Relaxed structures: Fe3Co3Zn2C2

Biaxial strain was applied to Fe3Co3Zn2C2 in the (001) plane. Positive strain is tensile. The atoms and the rest of the lattice relaxed, so that the only stress is the imposed one.

Fe3Co3Zn2C2 (P4mm), -2% biaxial strain in the (001) plane, spin-polarized, relaxed in PBEsol (VASP):
{"group": "P4mm", "cell": {"a": 3.632, "c": 7.496}, "sites": [["C", "1b", 0.5, 0.5, 0.2498], ["C", "1b", 0.5, 0.5, 0.7507], ["Co", "1b", 0.5, 0.5, 0.0011], ["Co", "2c", 0, 0.5, 0.2494], ["Fe", "1b", 0.5, 0.5, 0.4994], ["Fe", "2c", 0, 0.5, 0.7498], ["Zn", "1a", 0, 0, 0.0043], ["Zn", "1a", 0, 0, 0.4962]]}

Fe3Co3Zn2C2 (P4mm), -1% biaxial strain in the (001) plane, spin-polarized, relaxed in PBEsol (VASP):
{"group": "P4mm", "cell": {"a": 3.669, "c": 7.456}, "sites": [["C", "1b", 0.5, 0.5, 0.2497], ["C", "1b", 0.5, 0.5, 0.7507], ["Co", "1b", 0.5, 0.5, 0.001], ["Co", "2c", 0, 0.5, 0.2495], ["Fe", "1b", 0.5, 0.5, 0.4993], ["Fe", "2c", 0, 0.5, 0.7498], ["Zn", "1a", 0, 0, 0.0045], ["Zn", "1a", 0, 0, 0.4961]]}

Fe3Co3Zn2C2 (P4mm), +1% biaxial strain in the (001) plane, spin-polarized, relaxed in PBEsol (VASP):
{"group": "P4mm", "cell": {"a": 3.743, "c": 7.383}, "sites": [["C", "1b", 0.5, 0.5, 0.2495], ["C", "1b", 0.5, 0.5, 0.7508], ["Co", "1b", 0.5, 0.5, 0.001], ["Co", "2c", 0, 0.5, 0.2496], ["Fe", "1b", 0.5, 0.5, 0.4993], ["Fe", "2c", 0, 0.5, 0.7497], ["Zn", "1a", 0, 0, 0.0051], ["Zn", "1a", 0, 0, 0.4955]]}

Fe3Co3Zn2C2 (P4mm), +2% biaxial strain in the (001) plane, spin-polarized, relaxed in PBEsol (VASP):
{"group": "P4mm", "cell": {"a": 3.78, "c": 7.348}, "sites": [["C", "1b", 0.5, 0.5, 0.2495], ["C", "1b", 0.5, 0.5, 0.7509], ["Co", "1b", 0.5, 0.5, 0.001], ["Co", "2c", 0, 0.5, 0.2497], ["Fe", "1b", 0.5, 0.5, 0.4994], ["Fe", "2c", 0, 0.5, 0.7497], ["Zn", "1a", 0, 0, 0.0055], ["Zn", "1a", 0, 0, 0.4951]]}

Fe3Co3Zn2C2 (P4mm), +2% biaxial strain in the (001) plane, other dimensions held, spin-polarized, relaxed in PBEsol (VASP):
{"group": "P4mm", "cell": {"a": 3.78, "c": 7.418}, "sites": [["C", "1b", 0.5, 0.5, 0.2494], ["C", "1b", 0.5, 0.5, 0.7508], ["Co", "1b", 0.5, 0.5, 0.0009], ["Co", "2c", 0, 0.5, 0.2497], ["Fe", "1b", 0.5, 0.5, 0.4993], ["Fe", "2c", 0, 0.5, 0.7497], ["Zn", "1a", 0, 0, 0.0058], ["Zn", "1a", 0, 0, 0.495]]}
